Relaxed structures: Ba3SnTi2O9

Hydrostatic pressure was applied to Ba3SnTi2O9. The atoms and the lattice relaxed at each pressure.

Ba3SnTi2O9 (P4/mmm), at 4 GPa, relaxed in PBE:
{"group": "P4/mmm", "cell": {"a": 4.045, "c": 12.089}, "sites": [["Ba", "1b", 0, 0, 0.5], ["Ba", "2g", 0, 0, 0.1738], ["O", "1d", 0.5, 0.5, 0.5], ["O", "2f", 0, 0.5, 0], ["O", "2h", 0.5, 0.5, 0.1748], ["O", "4i", 0, 0.5, 0.3367], ["Sn", "1c", 0.5, 0.5, 0], ["Ti", "2h", 0.5, 0.5, 0.3365]]}

Ba3SnTi2O9 (P4/mmm), at 8 GPa, relaxed in PBE:
{"group": "P4/mmm", "cell": {"a": 4.014, "c": 12.001}, "sites": [["Ba", "1b", 0, 0, 0.5], ["Ba", "2g", 0, 0, 0.1735], ["O", "1d", 0.5, 0.5, 0.5], ["O", "2f", 0, 0.5, 0], ["O", "2h", 0.5, 0.5, 0.1746], ["O", "4i", 0, 0.5, 0.3366], ["Sn", "1c", 0.5, 0.5, 0], ["Ti", "2h", 0.5, 0.5, 0.3364]]}

Ba3SnTi2O9 (P4/mmm), at 16 GPa, relaxed in PBE:
{"group": "P4/mmm", "cell": {"a": 3.962, "c": 11.849}, "sites": [["Ba", "1b", 0, 0, 0.5], ["Ba", "2g", 0, 0, 0.1731], ["O", "1d", 0.5, 0.5, 0.5], ["O", "2f", 0, 0.5, 0], ["O", "2h", 0.5, 0.5, 0.1743], ["O", "4i", 0, 0.5, 0.3365], ["Sn", "1c", 0.5, 0.5, 0], ["Ti", "2h", 0.5, 0.5, 0.3363]]}
